Relaxed structures: WMo3

Biaxial strain was applied to WMo3 in the (001) plane. Positive strain is tensile. Indices refer to the conventional cell of the ordered crystal (P2/m). On the cubic axes of the simpler crystal in which Mo and W aren't told apart, (001) is of the type {211}. The atoms and the rest of the lattice relaxed, so that the only stress is the imposed one.

WMo3 (P2/m), -0.75% biaxial strain in the (001) plane, relaxed in PBEsol (VASP):
{"group": "P2/m", "cell": {"a": 2.7, "b": 4.4, "c": 5.233, "beta": 99.81}, "sites": [["Mo", "1a", 0, 0, 0], ["Mo", "2n", 0.2477, 0.5, 0.7501], ["W", "1g", 0.5, 0, 0.5]]}

WMo3 (P2/m), +0.75% biaxial strain in the (001) plane, relaxed in PBEsol (VASP):
{"group": "P2/m", "cell": {"a": 2.741, "b": 4.467, "c": 5.172, "beta": 100.29}, "sites": [["Mo", "1a", 0, 0, 0], ["Mo", "2n", 0.2483, 0.5, 0.7499], ["W", "1g", 0.5, 0, 0.5]]}

WMo3 (P2/m), +1.5% biaxial strain in the (001) plane, relaxed in PBEsol (VASP):
{"group": "P2/m", "cell": {"a": 2.761, "b": 4.5, "c": 5.142, "beta": 100.5}, "sites": [["Mo", "1a", 0, 0, 0], ["Mo", "2n", 0.2485, 0.5, 0.7498], ["W", "1g", 0.5, 0, 0.5]]}

WMo3 (P2/m), +1.5% biaxial strain in the (001) plane, other dimensions held, relaxed in PBEsol (VASP):
{"group": "P2/m", "cell": {"a": 2.761, "b": 4.5, "c": 5.204, "beta": 100.21}, "sites": [["Mo", "1a", 0, 0, 0], ["Mo", "2n", 0.2483, 0.5, 0.7497], ["W", "1g", 0.5, 0, 0.5]]}
